Relaxed structures: Ti3InN

In Ti3InN, one N atom in 8 was replaced by C, O or P. All runs used one cell of 40 atoms, in which the atoms and the lattice relaxed.

Ti3InN (Pm-3m), relaxed in N12 (VASP):
{"group": "Pm-3m", "cell": {"a": 4.146}, "sites": [["In", "1a", 0, 0, 0], ["N", "1b", 0.5, 0.5, 0.5], ["Ti", "3c", 0, 0.5, 0.5]]}

Ti3InN (Pm-3m), relaxed in r2SCAN+D3(BJ) (our DFT code):
{"group": "Pm-3m", "cell": {"a": 4.158}, "sites": [["In", "1a", 0, 0, 0], ["N", "1b", 0.5, 0.5, 0.5], ["Ti", "3c", 0, 0.5, 0.5]]}

C substituting for N in Ti3InN (Pm-3m), 1 in 8, relaxed in r2SCAN (our DFT code):
{"group": "Pm-3m", "cell": {"a": 8.374}, "sites": [["C", "1a", 0, 0, 0], ["In", "8g", 0.2498, 0.2498, 0.2498], ["N", "1b", 0.5, 0.5, 0.5], ["N", "3c", 0, 0.5, 0.5], ["N", "3d", 0, 0, 0.5], ["Ti", "6e", 0, 0, 0.2516], ["Ti", "6f", 0.2501, 0.5, 0.5], ["Ti", "12h", 0, 0.2504, 0.5]]}

C substituting for N in Ti3InN (Pm-3m), 1 in 8, relaxed in PBEsol (VASP):
{"group": "Pm-3m", "cell": {"a": 8.312}, "sites": [["C", "1a", 0, 0, 0], ["In", "8g", 0.2498, 0.2498, 0.2498], ["N", "1b", 0.5, 0.5, 0.5], ["N", "3c", 0, 0.5, 0.5], ["N", "3d", 0, 0, 0.5], ["Ti", "6e", 0, 0, 0.2517], ["Ti", "6f", 0.2501, 0.5, 0.5], ["Ti", "12h", 0, 0.2504, 0.5]]}

C substituting for N in Ti3InN (Pm-3m), 1 in 8, relaxed in PBEsol+U (our DFT code):
{"group": "Pm-3m", "cell": {"a": 8.363}, "sites": [["C", "1a", 0, 0, 0], ["In", "8g", 0.2498, 0.2498, 0.2498], ["N", "1b", 0.5, 0.5, 0.5], ["N", "3c", 0, 0.5, 0.5], ["N", "3d", 0, 0, 0.5], ["Ti", "6e", 0, 0, 0.2518], ["Ti", "6f", 0.2501, 0.5, 0.5], ["Ti", "12h", 0, 0.2504, 0.5]]}

C substituting for N in Ti3InN (Pm-3m), 1 in 8, relaxed in N12 (VASP):
{"group": "Pm-3m", "cell": {"a": 8.301}, "sites": [["C", "1a", 0, 0, 0], ["In", "8g", 0.2496, 0.2496, 0.2496], ["N", "1b", 0.5, 0.5, 0.5], ["N", "3c", 0, 0.5, 0.5], ["N", "3d", 0, 0, 0.5], ["Ti", "6e", 0, 0, 0.251], ["Ti", "6f", 0.2502, 0.5, 0.5], ["Ti", "12h", 0, 0.2503, 0.5]]}

C substituting for N in Ti3InN (Pm-3m), 1 in 8, relaxed in r2SCAN+D3(BJ) (our DFT code):
{"group": "Pm-3m", "cell": {"a": 8.329}, "sites": [["C", "1a", 0, 0, 0], ["In", "8g", 0.2498, 0.2498, 0.2498], ["N", "1b", 0.5, 0.5, 0.5], ["N", "3c", 0, 0.5, 0.5], ["N", "3d", 0, 0, 0.5], ["Ti", "6e", 0, 0, 0.2516], ["Ti", "6f", 0.2502, 0.5, 0.5], ["Ti", "12h", 0, 0.2504, 0.5]]}

C substituting for N in Ti3InN (Pm-3m), 1 in 8, relaxed in HSE06 (our DFT code):
{"group": "Pm-3m", "cell": {"a": 8.334}, "sites": [["C", "1a", 0, 0, 0], ["In", "8g", 0.2499, 0.2499, 0.2499], ["N", "1b", 0.5, 0.5, 0.5], ["N", "3c", 0, 0.5, 0.5], ["N", "3d", 0, 0, 0.5], ["Ti", "6e", 0, 0, 0.2513], ["Ti", "6f", 0.2501, 0.5, 0.5], ["Ti", "12h", 0, 0.2502, 0.5]]}

C substituting for N in Ti3InN (Pm-3m), 1 in 8, relaxed in LDA (CP2K):
{"group": "Pm-3m", "cell": {"a": 8.239}, "sites": [["C", "1a", 0, 0, 0], ["In", "8g", 0.2498, 0.2498, 0.2498], ["N", "1b", 0.5, 0.5, 0.5], ["N", "3c", 0, 0.5, 0.5], ["N", "3d", 0, 0, 0.5], ["Ti", "6e", 0, 0, 0.2517], ["Ti", "6f", 0.25, 0.5, 0.5], ["Ti", "12h", 0, 0.2503, 0.5]]}

O substituting for N in Ti3InN (Pm-3m), 1 in 8, relaxed in r2SCAN (our DFT code):
{"group": "Pm-3m", "cell": {"a": 8.364}, "sites": [["In", "8g", 0.2499, 0.2499, 0.2499], ["N", "1b", 0.5, 0.5, 0.5], ["N", "3c", 0, 0.5, 0.5], ["N", "3d", 0, 0, 0.5], ["O", "1a", 0, 0, 0], ["Ti", "6e", 0, 0, 0.2519], ["Ti", "6f", 0.2495, 0.5, 0.5], ["Ti", "12h", 0, 0.2499, 0.5]]}

O substituting for N in Ti3InN (Pm-3m), 1 in 8, relaxed in PBEsol (VASP):
{"group": "Pm-3m", "cell": {"a": 8.3}, "sites": [["In", "8g", 0.25, 0.25, 0.25], ["N", "1b", 0.5, 0.5, 0.5], ["N", "3c", 0, 0.5, 0.5], ["N", "3d", 0, 0, 0.5], ["O", "1a", 0, 0, 0], ["Ti", "6e", 0, 0, 0.2517], ["Ti", "6f", 0.2495, 0.5, 0.5], ["Ti", "12h", 0, 0.2499, 0.5]]}

O substituting for N in Ti3InN (Pm-3m), 1 in 8, relaxed in PBEsol+U (our DFT code):
{"group": "Pm-3m", "cell": {"a": 8.353}, "sites": [["In", "8g", 0.25, 0.25, 0.25], ["N", "1b", 0.5, 0.5, 0.5], ["N", "3c", 0, 0.5, 0.5], ["N", "3d", 0, 0, 0.5], ["O", "1a", 0, 0, 0], ["Ti", "6e", 0, 0, 0.2515], ["Ti", "6f", 0.2496, 0.5, 0.5], ["Ti", "12h", 0, 0.2498, 0.5]]}

O substituting for N in Ti3InN (Pm-3m), 1 in 8, relaxed in N12 (VASP):
{"group": "Pm-3m", "cell": {"a": 8.293}, "sites": [["In", "8g", 0.2501, 0.2501, 0.2501], ["N", "1b", 0.5, 0.5, 0.5], ["N", "3c", 0, 0.5, 0.5], ["N", "3d", 0, 0, 0.5], ["O", "1a", 0, 0, 0], ["Ti", "6e", 0, 0, 0.2524], ["Ti", "6f", 0.2495, 0.5, 0.5], ["Ti", "12h", 0, 0.25, 0.5]]}

O substituting for N in Ti3InN (Pm-3m), 1 in 8, relaxed in r2SCAN+D3(BJ) (our DFT code):
{"group": "Pm-3m", "cell": {"a": 8.317}, "sites": [["In", "8g", 0.2499, 0.2499, 0.2499], ["N", "1b", 0.5, 0.5, 0.5], ["N", "3c", 0, 0.5, 0.5], ["N", "3d", 0, 0, 0.5], ["O", "1a", 0, 0, 0], ["Ti", "6e", 0, 0, 0.2517], ["Ti", "6f", 0.2495, 0.5, 0.5], ["Ti", "12h", 0, 0.2499, 0.5]]}

O substituting for N in Ti3InN (Pm-3m), 1 in 8, relaxed in HSE06 (our DFT code):
{"group": "Pm-3m", "cell": {"a": 8.323}, "sites": [["In", "8g", 0.2499, 0.2499, 0.2499], ["N", "1b", 0.5, 0.5, 0.5], ["N", "3c", 0, 0.5, 0.5], ["N", "3d", 0, 0, 0.5], ["O", "1a", 0, 0, 0], ["Ti", "6e", 0, 0, 0.2516], ["Ti", "6f", 0.2495, 0.5, 0.5], ["Ti", "12h", 0, 0.2497, 0.5]]}

O substituting for N in Ti3InN (Pm-3m), 1 in 8, relaxed in LDA (CP2K):
{"group": "Pm-3m", "cell": {"a": 8.227}, "sites": [["In", "8g", 0.25, 0.25, 0.25], ["N", "1b", 0.5, 0.5, 0.5], ["N", "3c", 0, 0.5, 0.5], ["N", "3d", 0, 0, 0.5], ["O", "1a", 0, 0, 0], ["Ti", "6e", 0, 0, 0.2516], ["Ti", "6f", 0.2497, 0.5, 0.5], ["Ti", "12h", 0, 0.25, 0.5]]}

P substituting for N in Ti3InN (Pm-3m), 1 in 8, relaxed in r2SCAN (our DFT code):
{"group": "Pm-3m", "cell": {"a": 8.461}, "sites": [["In", "8g", 0.2493, 0.2493, 0.2493], ["N", "1b", 0.5, 0.5, 0.5], ["N", "3c", 0, 0.5, 0.5], ["N", "3d", 0, 0, 0.5], ["P", "1a", 0, 0, 0], ["Ti", "6e", 0, 0, 0.2693], ["Ti", "6f", 0.2503, 0.5, 0.5], ["Ti", "12h", 0, 0.2525, 0.5]]}

P substituting for N in Ti3InN (Pm-3m), 1 in 8, relaxed in PBEsol (VASP):
{"group": "Pm-3m", "cell": {"a": 8.398}, "sites": [["In", "8g", 0.2492, 0.2492, 0.2492], ["N", "1b", 0.5, 0.5, 0.5], ["N", "3c", 0, 0.5, 0.5], ["N", "3d", 0, 0, 0.5], ["P", "1a", 0, 0, 0], ["Ti", "6e", 0, 0, 0.269], ["Ti", "6f", 0.2503, 0.5, 0.5], ["Ti", "12h", 0, 0.2523, 0.5]]}

P substituting for N in Ti3InN (Pm-3m), 1 in 8, relaxed in PBEsol+U (our DFT code):
{"group": "Pm-3m", "cell": {"a": 8.452}, "sites": [["In", "8g", 0.2494, 0.2494, 0.2494], ["N", "1b", 0.5, 0.5, 0.5], ["N", "3c", 0, 0.5, 0.5], ["N", "3d", 0, 0, 0.5], ["P", "1a", 0, 0, 0], ["Ti", "6e", 0, 0, 0.2696], ["Ti", "6f", 0.2503, 0.5, 0.5], ["Ti", "12h", 0, 0.2526, 0.5]]}

P substituting for N in Ti3InN (Pm-3m), 1 in 8, relaxed in N12 (VASP):
{"group": "Pm-3m", "cell": {"a": 8.383}, "sites": [["In", "8g", 0.2487, 0.2487, 0.2487], ["N", "1b", 0.5, 0.5, 0.5], ["N", "3c", 0, 0.5, 0.5], ["N", "3d", 0, 0, 0.5], ["P", "1a", 0, 0, 0], ["Ti", "6e", 0, 0, 0.2669], ["Ti", "6f", 0.25, 0.5, 0.5], ["Ti", "12h", 0, 0.2518, 0.5]]}

P substituting for N in Ti3InN (Pm-3m), 1 in 8, relaxed in r2SCAN+D3(BJ) (our DFT code):
{"group": "Pm-3m", "cell": {"a": 8.414}, "sites": [["In", "8g", 0.2493, 0.2493, 0.2493], ["N", "1b", 0.5, 0.5, 0.5], ["N", "3c", 0, 0.5, 0.5], ["N", "3d", 0, 0, 0.5], ["P", "1a", 0, 0, 0], ["Ti", "6e", 0, 0, 0.2688], ["Ti", "6f", 0.2504, 0.5, 0.5], ["Ti", "12h", 0, 0.2524, 0.5]]}

P substituting for N in Ti3InN (Pm-3m), 1 in 8, relaxed in HSE06 (our DFT code):
{"group": "Pm-3m", "cell": {"a": 8.42}, "sites": [["In", "8g", 0.2489, 0.2489, 0.2489], ["N", "1b", 0.5, 0.5, 0.5], ["N", "3c", 0, 0.5, 0.5], ["N", "3d", 0, 0, 0.5], ["P", "1a", 0, 0, 0], ["Ti", "6e", 0, 0, 0.2688], ["Ti", "6f", 0.2501, 0.5, 0.5], ["Ti", "12h", 0, 0.2522, 0.5]]}

P substituting for N in Ti3InN (Pm-3m), 1 in 8, relaxed in LDA (CP2K):
{"group": "Pm-3m", "cell": {"a": 8.323}, "sites": [["In", "8g", 0.2494, 0.2494, 0.2494], ["N", "1b", 0.5, 0.5, 0.5], ["N", "3c", 0, 0.5, 0.5], ["N", "3d", 0, 0, 0.5], ["P", "1a", 0, 0, 0], ["Ti", "6e", 0, 0, 0.2687], ["Ti", "6f", 0.2502, 0.5, 0.5], ["Ti", "12h", 0, 0.2522, 0.5]]}
